Relaxed structures: Tl3ClBr2

In Tl3ClBr2, a fraction x of the Tl atoms was replaced by Rb. Every composition used one cell of 12 atoms with 6 of these sites, and the atoms and the lattice relaxed.

RbTl2ClBr2 (Cm), relaxed in PBEsol:
{"group": "Cm", "cell": {"a": 24.047, "b": 4.651, "c": 8.04, "beta": 109.51}, "sites": [["Br", "2a", 0.0857, 0, 0.753], ["Br", "2a", 0.0857, 0.5, 0.2518], ["Br", "2a", 0.4096, 0.5, 0.2313], ["Br", "2a", 0.4144, 0, 0.7588], ["Cl", "2a", 0.2492, 0.5, 0.7391], ["Cl", "2a", 0.2534, 0, 0.2644], ["Rb", "2a", 0.1758, 0.5, 0.0108], ["Rb", "2a", 0.4974, 0, 0.4956], ["Tl", "2a", 0.0013, 0, 0.0011], ["Tl", "2a", 0.1707, 0, 0.5039], ["Tl", "2a", 0.3268, 0, 0.9887], ["Tl", "2a", 0.33, 0.5, 0.5015]]}

RbTl2ClBr2 (Cm), relaxed in r2SCAN:
{"group": "Cm", "cell": {"a": 24.406, "b": 4.73, "c": 8.176, "beta": 109.56}, "sites": [["Br", "2a", 0.0859, 0.5, 0.928], ["Br", "2a", 0.0898, 0, 0.4139], ["Br", "2a", 0.414, 0, 0.0804], ["Br", "2a", 0.4141, 0.5, 0.5812], ["Cl", "2a", 0.2474, 0.5, 0.7561], ["Cl", "2a", 0.2506, 0, 0.2426], ["Rb", "2a", 0.0021, 0.5, 0.5006], ["Rb", "2a", 0.3246, 0, 0.6592], ["Tl", "2a", 0.171, 0, 0.8421], ["Tl", "2a", 0.1729, 0.5, 0.3352], ["Tl", "2a", 0.3286, 0.5, 0.1617], ["Tl", "2a", 0.499, 0.5, 0.999]]}

Rb3Tl3Cl2Br4 (Cm), relaxed in PBEsol:
{"group": "Cm", "cell": {"a": 24.225, "b": 4.674, "c": 8.081, "beta": 109.44}, "sites": [["Br", "2a", 0.0848, 0.5, 0.2479], ["Br", "2a", 0.0873, 0, 0.7574], ["Br", "2a", 0.4105, 0, 0.7283], ["Br", "2a", 0.4177, 0.5, 0.2667], ["Cl", "2a", 0.2484, 0, 0.2449], ["Cl", "2a", 0.2512, 0.5, 0.7549], ["Rb", "2a", 0.1734, 0, 0.5063], ["Rb", "2a", 0.3286, 0, 0.0006], ["Rb", "2a", 0.4978, 0.5, 0.9935], ["Tl", "2a", 0.003, 0.5, 0.5037], ["Tl", "2a", 0.1703, 0.5, 0.0057], ["Tl", "2a", 0.327, 0.5, 0.4901]]}

Rb3Tl3Cl2Br4 (Cm), relaxed in r2SCAN:
{"group": "Cm", "cell": {"a": 24.581, "b": 4.747, "c": 8.21, "beta": 109.5}, "sites": [["Br", "2a", 0.0852, 0.5, 0.2489], ["Br", "2a", 0.0872, 0, 0.7568], ["Br", "2a", 0.411, 0, 0.732], ["Br", "2a", 0.4168, 0.5, 0.2626], ["Cl", "2a", 0.2488, 0, 0.246], ["Cl", "2a", 0.251, 0.5, 0.754], ["Rb", "2a", 0.1734, 0, 0.5063], ["Rb", "2a", 0.3281, 0, 0.9992], ["Rb", "2a", 0.4983, 0.5, 0.9948], ["Tl", "2a", 0.0023, 0.5, 0.5033], ["Tl", "2a", 0.1708, 0.5, 0.0059], ["Tl", "2a", 0.3272, 0.5, 0.4902]]}

Rb5TlCl2Br4 (Cm), relaxed in PBEsol:
{"group": "Cm", "cell": {"a": 24.595, "b": 4.738, "c": 8.201, "beta": 109.48}, "sites": [["Br", "2a", 0.0847, 0, 0.4197], ["Br", "2a", 0.0866, 0.5, 0.9179], ["Br", "2a", 0.4105, 0.5, 0.5841], ["Br", "2a", 0.4124, 0, 0.0711], ["Cl", "2a", 0.2509, 0, 0.2528], ["Cl", "2a", 0.2522, 0.5, 0.7506], ["Rb", "2a", 0.0002, 0, 0.9986], ["Rb", "2a", 0.1736, 0, 0.8378], ["Rb", "2a", 0.1736, 0.5, 0.3426], ["Rb", "2a", 0.3275, 0.5, 0.1608], ["Rb", "2a", 0.4981, 0, 0.4992], ["Tl", "2a", 0.3296, 0, 0.6648]]}

Rb5TlCl2Br4 (Cm), relaxed in r2SCAN:
{"group": "Cm", "cell": {"a": 24.885, "b": 4.8, "c": 8.312, "beta": 109.51}, "sites": [["Br", "2a", 0.0851, 0, 0.7505], ["Br", "2a", 0.0865, 0.5, 0.2547], ["Br", "2a", 0.411, 0.5, 0.2386], ["Br", "2a", 0.4126, 0, 0.7525], ["Cl", "2a", 0.2507, 0, 0.25], ["Cl", "2a", 0.2517, 0.5, 0.7525], ["Rb", "2a", 0.0002, 0, 0.0015], ["Rb", "2a", 0.1734, 0, 0.5089], ["Rb", "2a", 0.1737, 0.5, 0.005], ["Rb", "2a", 0.3275, 0.5, 0.4942], ["Rb", "2a", 0.4985, 0, 0.4976], ["Tl", "2a", 0.3291, 0, 0.9939]]}
